Relaxed structures: BaCu2S2

A uniaxial stress strained BaCu2S2 along [100]. Positive strain is tensile. Indices refer to the conventional cell of the ordered crystal (I4/mmm). The atoms and the rest of the lattice relaxed, so that the only stress is the imposed one.

BaCu2S2 (I4/mmm), relaxed in RPBE (GPAW):
{"group": "I4/mmm", "cell": {"a": 3.984, "c": 12.839}, "sites": [["Ba", "2a", 0, 0, 0], ["Cu", "4d", 0, 0.5, 0.25], ["S", "4e", 0, 0, 0.3607]]}

BaCu2S2 (I4/mmm), relaxed in PBE+D3 (CP2K):
{"group": "I4/mmm", "cell": {"a": 3.882, "c": 12.637}, "sites": [["Ba", "2a", 0, 0, 0], ["Cu", "4d", 0, 0.5, 0.25], ["S", "4e", 0, 0, 0.3615]]}

BaCu2S2 (I4/mmm), -2% uniaxial strain along [100], relaxed in PBEsol (VASP):
{"group": "Immm", "cell": {"a": 3.763, "b": 3.846, "c": 12.505}, "sites": [["Ba", "2a", 0, 0, 0], ["Cu", "4j", 0, 0.5, 0.2512], ["S", "4i", 0, 0, 0.3617]]}

BaCu2S2 (I4/mmm), -2% uniaxial strain along [100], relaxed in RPBE (GPAW):
{"group": "Immm", "cell": {"a": 3.904, "b": 3.988, "c": 12.937}, "sites": [["Ba", "2a", 0, 0, 0], ["Cu", "4j", 0, 0.5, 0.2506], ["S", "4i", 0, 0, 0.3613]]}

BaCu2S2 (I4/mmm), -2% uniaxial strain along [100], relaxed in PBE+D3 (CP2K):
{"group": "Immm", "cell": {"a": 3.804, "b": 3.888, "c": 12.746}, "sites": [["Ba", "2a", 0, 0, 0], ["Cu", "4j", 0, 0.5, 0.2517], ["S", "4i", 0, 0, 0.362]]}

BaCu2S2 (I4/mmm), -1% uniaxial strain along [100], relaxed in PBEsol (VASP):
{"group": "Immm", "cell": {"a": 3.801, "b": 3.843, "c": 12.456}, "sites": [["Ba", "2a", 0, 0, 0], ["Cu", "4j", 0, 0.5, 0.2505], ["S", "4i", 0, 0, 0.3615]]}

BaCu2S2 (I4/mmm), -1% uniaxial strain along [100], relaxed in RPBE (GPAW):
{"group": "Immm", "cell": {"a": 3.944, "b": 3.986, "c": 12.888}, "sites": [["Ba", "2a", 0, 0, 0], ["Cu", "4j", 0, 0.5, 0.2502], ["S", "4i", 0, 0, 0.361]]}

BaCu2S2 (I4/mmm), -1% uniaxial strain along [100], relaxed in PBE+D3 (CP2K):
{"group": "Immm", "cell": {"a": 3.843, "b": 3.885, "c": 12.69}, "sites": [["Ba", "2a", 0, 0, 0], ["Cu", "4j", 0, 0.5, 0.2509], ["S", "4i", 0, 0, 0.3618]]}

BaCu2S2 (I4/mmm), +1% uniaxial strain along [100], relaxed in PBEsol (VASP):
{"group": "Immm", "cell": {"a": 3.837, "b": 3.878, "c": 12.358}, "sites": [["Ba", "2a", 0, 0, 0], ["Cu", "4j", 0, 0.5, 0.2504], ["S", "4i", 0, 0, 0.361]]}

BaCu2S2 (I4/mmm), +1% uniaxial strain along [100], relaxed in RPBE (GPAW):
{"group": "Immm", "cell": {"a": 3.983, "b": 4.024, "c": 12.791}, "sites": [["Ba", "2a", 0, 0, 0], ["Cu", "4j", 0, 0.5, 0.2501], ["S", "4i", 0, 0, 0.3604]]}

BaCu2S2 (I4/mmm), +1% uniaxial strain along [100], relaxed in PBE+D3 (CP2K):
{"group": "Immm", "cell": {"a": 3.879, "b": 3.921, "c": 12.588}, "sites": [["Ba", "2a", 0, 0, 0], ["Cu", "4j", 0, 0.5, 0.2505], ["S", "4i", 0, 0, 0.3613]]}

BaCu2S2 (I4/mmm), +2% uniaxial strain along [100], relaxed in PBEsol (VASP):
{"group": "Immm", "cell": {"a": 3.835, "b": 3.916, "c": 12.31}, "sites": [["Ba", "2a", 0, 0, 0], ["Cu", "4j", 0, 0.5, 0.2507], ["S", "4i", 0, 0, 0.3607]]}

BaCu2S2 (I4/mmm), +2% uniaxial strain along [100], relaxed in RPBE (GPAW):
{"group": "Immm", "cell": {"a": 3.983, "b": 4.064, "c": 12.744}, "sites": [["Ba", "2a", 0, 0, 0], ["Cu", "4j", 0, 0.5, 0.25], ["S", "4i", 0, 0, 0.3601]]}

BaCu2S2 (I4/mmm), +2% uniaxial strain along [100], relaxed in r2SCAN (VASP):
{"group": "Immm", "cell": {"a": 3.885, "b": 3.966, "c": 12.539}, "sites": [["Ba", "2a", 0, 0, 0], ["Cu", "4j", 0, 0.5, 0.2501], ["S", "4i", 0, 0, 0.3594]]}

BaCu2S2 (I4/mmm), +2% uniaxial strain along [100], relaxed in PBE+D3 (CP2K):
{"group": "Immm", "cell": {"a": 3.878, "b": 3.96, "c": 12.538}, "sites": [["Ba", "2a", 0, 0, 0], ["Cu", "4j", 0, 0.5, 0.2507], ["S", "4i", 0, 0, 0.361]]}

BaCu2S2 (I4/mmm), +2% uniaxial strain along [100], other dimensions held, relaxed in PBEsol (VASP):
{"group": "Immm", "cell": {"a": 3.84, "b": 3.916, "c": 12.407}, "sites": [["Ba", "2a", 0, 0, 0], ["Cu", "4j", 0, 0.5, 0.2507], ["S", "4i", 0, 0, 0.3605]]}

BaCu2S2 (I4/mmm), +2% uniaxial strain along [100], other dimensions held, relaxed in RPBE (GPAW):
{"group": "Immm", "cell": {"a": 3.984, "b": 4.064, "c": 12.839}, "sites": [["Ba", "2a", 0, 0, 0], ["Cu", "4j", 0, 0.5, 0.2499], ["S", "4i", 0, 0, 0.36]]}

BaCu2S2 (I4/mmm), +2% uniaxial strain along [100], other dimensions held, relaxed in PBE+D3 (CP2K):
{"group": "Immm", "cell": {"a": 3.882, "b": 3.96, "c": 12.637}, "sites": [["Ba", "2a", 0, 0, 0], ["Cu", "4j", 0, 0.5, 0.2509], ["S", "4i", 0, 0, 0.3608]]}
